Relaxed structures: Nb2AsP

In Nb2AsP, one Nb atom in 16 (site 2 of 2) was replaced by Ti, Hf or W. All runs used one cell of 32 atoms, in which the atoms and the lattice relaxed.

Ti substituting for Nb (site 2 of 2) in Nb2AsP (Pc), 1 in 16, relaxed in r2SCAN (VASP):
32
Lattice="1.6936 -5.1036 5.7981 -5.0901 1.6973 5.7974 -6.7857 -6.8029 0.005" pbc="T T T"
As -6.802 -6.806 0.974
As -3.417 -3.387 0.96
Nb -5.063 -6.805 2.897
Nb -5.125 -3.412 2.901
Nb -1.668 -3.404 2.892
Nb -1.737 0.001 2.893
P -6.79 -8.494 3.852
As -6.787 -5.122 3.873
P -3.392 -5.098 3.87
As -3.399 -1.717 3.864
Nb -6.786 -10.171 5.806
Nb -10.178 -6.773 5.798
Nb -6.782 -6.845 5.801
Ti -3.389 -6.765 5.804
Nb -10.175 -3.447 5.804
Nb -6.782 -3.366 5.804
Nb -3.396 -3.436 5.797
Nb -6.791 -0.041 5.793
P -1.687 -5.109 6.737
P -5.078 -1.701 6.749
As -8.499 -8.504 6.776
P -5.084 -8.505 6.751
P -8.473 -5.107 6.754
As -5.098 -5.126 6.755
Nb -6.755 -8.499 8.7
Nb -6.812 -5.107 8.693
Nb -3.358 -5.097 8.691
Nb -3.426 -1.693 8.7
P -8.488 -10.195 9.647
P -5.086 -6.796 9.644
As -8.483 -6.809 9.705
As -5.094 -3.418 9.664

Ti substituting for Nb (site 2 of 2) in Nb2AsP (Pc), 1 in 16, relaxed in PBEsol (VASP):
32
Lattice="1.6835 -5.0759 5.7136 -5.0683 1.6858 5.7134 -6.7552 -6.7651 0.0086" pbc="T T T"
As -3.407 -3.364 0.941
As -6.773 -6.767 0.96
Nb -5.04 -6.768 2.861
Nb -5.101 -3.395 2.866
Nb -1.662 -3.386 2.855
Nb -1.73 -0.001 2.857
P -6.761 -8.445 3.794
As -6.758 -5.095 3.816
P -3.376 -5.072 3.813
As -3.385 -1.712 3.805
Nb -6.759 -10.114 5.728
Nb -6.758 -6.808 5.724
Nb -10.134 -6.736 5.72
Ti -3.378 -6.729 5.723
Nb -10.132 -3.431 5.728
Nb -3.383 -3.419 5.721
Nb -6.755 -3.349 5.726
Nb -6.759 -0.043 5.717
P -5.057 -8.453 6.648
P -1.682 -5.085 6.632
P -5.054 -1.694 6.647
As -8.465 -8.46 6.678
P -8.433 -5.08 6.654
As -5.076 -5.102 6.652
Nb -6.727 -8.454 8.58
Nb -6.784 -5.082 8.573
Nb -3.346 -5.07 8.569
Nb -3.414 -1.687 8.581
P -8.451 -10.137 9.505
P -5.066 -6.758 9.501
As -5.073 -3.403 9.521
As -8.447 -6.772 9.565

Hf substituting for Nb (site 2 of 2) in Nb2AsP (Pc), 1 in 16, relaxed in r2SCAN (VASP):
32
Lattice="1.699 -5.12 5.8183 -5.0996 1.7072 5.8195 -6.7944 -6.823 0.0027" pbc="T T T"
As -6.808 -6.83 0.972
As -3.395 -3.437 0.984
Nb -5.071 -6.825 2.897
Nb -5.136 -3.41 2.915
Nb -1.658 -3.406 2.905
Nb -1.728 0.006 2.911
P -6.788 -8.518 3.865
As -6.788 -5.137 3.889
P -3.398 -5.081 3.854
As -3.401 -1.715 3.876
Nb -6.792 -10.201 5.825
Nb -6.783 -6.865 5.822
Nb -10.192 -6.792 5.815
Hf -3.394 -6.789 5.823
Nb -10.191 -3.457 5.818
Nb -6.793 -3.371 5.819
Nb -3.4 -3.434 5.814
Nb -6.81 -0.037 5.818
P -5.109 -8.56 6.788
As -8.508 -8.527 6.792
P -8.487 -5.121 6.773
As -5.133 -5.093 6.804
P -1.664 -5.088 6.784
P -5.088 -1.7 6.767
Nb -6.761 -8.536 8.727
Nb -6.83 -5.116 8.728
Nb -3.366 -5.107 8.734
Nb -3.437 -1.708 8.72
P -8.498 -10.227 9.681
As -8.499 -6.862 9.695
P -5.098 -6.811 9.68
As -5.106 -3.425 9.707

Hf substituting for Nb (site 2 of 2) in Nb2AsP (Pc), 1 in 16, relaxed in PBEsol (VASP):
32
Lattice="1.6886 -5.0923 5.7393 -5.074 1.6968 5.7411 -6.7593 -6.7858 0.0049" pbc="T T T"
As -6.776 -6.792 0.957
As -3.382 -3.419 0.969
Nb -5.041 -6.788 2.86
Nb -5.112 -3.392 2.881
Nb -1.648 -3.386 2.87
Nb -1.719 0.004 2.878
P -6.751 -8.468 3.81
As -6.751 -5.112 3.837
P -3.38 -5.052 3.795
As -3.384 -1.709 3.82
Nb -6.759 -10.144 5.75
Nb -10.14 -6.754 5.741
Hf -3.379 -6.751 5.748
Nb -10.141 -3.439 5.745
Nb -6.76 -3.352 5.743
Nb -3.384 -3.419 5.74
Nb -6.775 -0.039 5.747
Nb -6.751 -6.829 5.752
As -8.467 -8.483 6.7
P -5.079 -8.514 6.693
P -8.44 -5.094 6.676
As -5.109 -5.065 6.71
P -1.656 -5.059 6.689
P -5.06 -1.691 6.67
Nb -6.727 -8.492 8.616
Nb -6.8 -5.089 8.614
Nb -3.35 -5.078 8.621
Nb -3.423 -1.703 8.608
P -8.456 -10.17 9.548
P -5.076 -6.772 9.545
As -8.457 -6.827 9.56
As -5.084 -3.411 9.575

W substituting for Nb (site 2 of 2) in Nb2AsP (Pc), 1 in 16, relaxed in r2SCAN (VASP):
32
Lattice="1.697 -5.0844 5.7832 -5.0908 1.6952 5.7836 -6.789 -6.7808 -0.0011" pbc="T T T"
As -6.807 -6.779 0.97
As -3.424 -3.375 0.958
Nb -5.053 -6.774 2.897
Nb -5.126 -3.389 2.891
Nb -1.67 -3.387 2.891
Nb -1.743 -0.002 2.89
P -6.799 -8.465 3.834
As -6.8 -5.096 3.851
P -3.395 -5.097 3.853
As -3.396 -1.714 3.869
Nb -6.782 -10.135 5.77
Nb -6.791 -6.812 5.779
Nb -10.178 -6.744 5.783
W -3.388 -6.739 5.774
Nb -10.179 -3.425 5.788
Nb -6.783 -3.358 5.775
Nb -3.392 -3.436 5.79
Nb -6.781 -0.034 5.78
P -5.057 -8.45 6.715
P -8.472 -5.086 6.733
As -5.092 -5.106 6.744
P -1.707 -5.11 6.716
P -5.082 -1.696 6.734
As -8.499 -8.478 6.752
Nb -6.75 -8.457 8.671
Nb -6.825 -5.086 8.684
Nb -3.355 -5.085 8.663
Nb -3.427 -1.684 8.684
P -8.485 -10.158 9.621
P -5.085 -6.77 9.624
As -5.086 -3.405 9.635
As -8.486 -6.777 9.655

W substituting for Nb (site 2 of 2) in Nb2AsP (Pc), 1 in 16, relaxed in PBEsol (VASP):
32
Lattice="1.688 -5.06 5.7059 -5.0649 1.6858 5.7054 -6.7543 -6.7473 0.0002" pbc="T T T"
As -3.406 -3.359 0.944
As -6.773 -6.746 0.957
Nb -5.025 -6.742 2.864
Nb -5.103 -3.372 2.855
Nb -1.659 -3.372 2.856
Nb -1.737 -0.003 2.855
P -6.765 -8.422 3.778
As -6.765 -5.073 3.798
P -3.379 -5.066 3.794
As -3.378 -1.708 3.817
Nb -6.747 -10.083 5.699
Nb -6.756 -6.783 5.706
Nb -10.126 -6.708 5.71
W -3.371 -6.702 5.701
Nb -10.128 -3.413 5.714
Nb -3.376 -3.423 5.717
Nb -6.749 -3.339 5.702
Nb -6.747 -0.039 5.704
P -5.033 -8.413 6.622
P -8.428 -5.062 6.638
P -1.692 -5.081 6.623
P -5.054 -1.688 6.638
As -8.457 -8.437 6.66
As -5.071 -5.079 6.655
Nb -6.713 -8.417 8.559
Nb -6.794 -5.063 8.573
Nb -3.334 -5.063 8.551
Nb -3.414 -1.678 8.569
P -8.441 -10.107 9.487
As -8.444 -6.75 9.522
P -5.059 -6.736 9.49
As -5.059 -3.391 9.503
